Relaxed structures: CaHfPd4P4

A uniaxial stress strained CaHfPd4P4 along [010]. Positive strain is tensile. Indices refer to the conventional cell of the ordered crystal (C2/m). The atoms and the rest of the lattice relaxed, so that the only stress is the imposed one.

CaHfPd4P4 (C2/m), -2% uniaxial strain along [010], relaxed in PBE (VASP) (doubtful: the cell's symmetry or starting geometry may have kept it from a lower structure):
{"group": "C2/m", "cell": {"a": 11.117, "b": 3.931, "c": 7.975, "beta": 110.72}, "sites": [["Ca", "2d", 0, 0.5, 0.5], ["Hf", "2b", 0, 0.5, 0], ["P", "4i", 0.0938, 0, 0.8279], ["P", "4i", 0.1151, 0, 0.3007], ["Pd", "4i", 0.2177, 0.5, 0.8636], ["Pd", "4i", 0.2364, 0.5, 0.3593]]}

CaHfPd4P4 (C2/m), -1% uniaxial strain along [010], relaxed in PBE (VASP):
{"group": "C2/m", "cell": {"a": 10.977, "b": 3.971, "c": 8.35, "beta": 111.91}, "sites": [["Ca", "2d", 0, 0.5, 0.5], ["Hf", "2b", 0, 0.5, 0], ["P", "4i", 0.0833, 0, 0.8434], ["P", "4i", 0.1253, 0, 0.3463], ["Pd", "4i", 0.2063, 0.5, 0.8669], ["Pd", "4i", 0.2223, 0.5, 0.3109]]}

CaHfPd4P4 (C2/m), +1% uniaxial strain along [010], relaxed in PBE (VASP):
{"group": "C2/m", "cell": {"a": 10.83, "b": 4.051, "c": 8.273, "beta": 111.3}, "sites": [["Ca", "2d", 0, 0.5, 0.5], ["Hf", "2b", 0, 0.5, 0], ["P", "4i", 0.0849, 0, 0.842], ["P", "4i", 0.1269, 0, 0.3435], ["Pd", "4i", 0.2073, 0.5, 0.8667], ["Pd", "4i", 0.2232, 0.5, 0.3122]]}

CaHfPd4P4 (C2/m), +2% uniaxial strain along [010], relaxed in PBE (VASP):
{"group": "C2/m", "cell": {"a": 10.758, "b": 4.091, "c": 8.24, "beta": 111.04}, "sites": [["Ca", "2d", 0, 0.5, 0.5], ["Hf", "2b", 0, 0.5, 0], ["P", "4i", 0.0857, 0, 0.8411], ["P", "4i", 0.1277, 0, 0.3421], ["Pd", "4i", 0.208, 0.5, 0.8667], ["Pd", "4i", 0.2238, 0.5, 0.3128]]}

CaHfPd4P4 (C2/m), +2% uniaxial strain along [010], other dimensions held, relaxed in PBE (VASP):
{"group": "C2/m", "cell": {"a": 10.903, "b": 4.091, "c": 8.31, "beta": 111.6}, "sites": [["Ca", "2d", 0, 0.5, 0.5], ["Hf", "2b", 0, 0.5, 0], ["P", "4i", 0.0844, 0, 0.8429], ["P", "4i", 0.1279, 0, 0.3426], ["Pd", "4i", 0.2052, 0.5, 0.8664], ["Pd", "4i", 0.2218, 0.5, 0.309]]}
